PbSnCO (P3m1)

PbSnCO was modelled from PbSnCS (P3m1; itself made from GaN by substitution) by replacing S by O.

How was it computed?
The geometry is from rev-vdW-DF2 (VASP, 520 eV cutoff) under symmetry constraints. Values from LDA (GPAW) follow a separate relaxation.

Computing times, on virtual CPUs of a shared server
Method | k-points | One run
rev-vdW-DF2 (VASP) | 10×10×4 | not given
LDA (GPAW) | 10×10×4 | 86 s on 2 CPUs
One run is the wall time to compute the 4-atom cell from scratch, at fixed geometry with those k-points, plus any analysis of its bands, orbitals and charges, which differs between methods.

The cell's proportions changed by 23% as it relaxed. A machine-learned potential finds that this structure, once disturbed, distorts and gains at least 28 meV per atom. The formation energy's elemental references include diamond-cubic C.

Where are the atoms?
data_PbSnCO
_symmetry_space_group_name_H-M 'P3m1'
_symmetry_Int_Tables_number 156
_cell_length_a 3.663
_cell_length_b 3.663
_cell_length_c 6.62
_cell_angle_alpha 90
_cell_angle_beta 90
_cell_angle_gamma 120
loop_
_atom_site_label
_atom_site_fract_x
_atom_site_fract_y
_atom_site_fract_z
C1 0.3333 0.6667 0.9293
O1 0 0 0.3283
Sn1 0 0 0.9997
Pb1 0.3333 0.6667 0.4927

Sn has 3 C at 2.17 and 1 O at 2.18 Å; Pb has 1 C at 2.89 and 3 O at 2.38 Å.

What does the calculation predict?
Property | rev-vdW-DF2 | LDA
Formation energy (eV/atom) | 0.012 | 0.008
Volume per atom (Å³) | 19.23 | 18.12
Highest TO phonon at Γ (cm⁻¹) | 561 | n/a

It has no band gap in rev-vdW-DF2.

What is known of its stability?
At 0 K, rev-vdW-DF2 finds no imaginary vibration at the zone centre, though local-orbital LDA in the program CP2K finds it unstable against strain.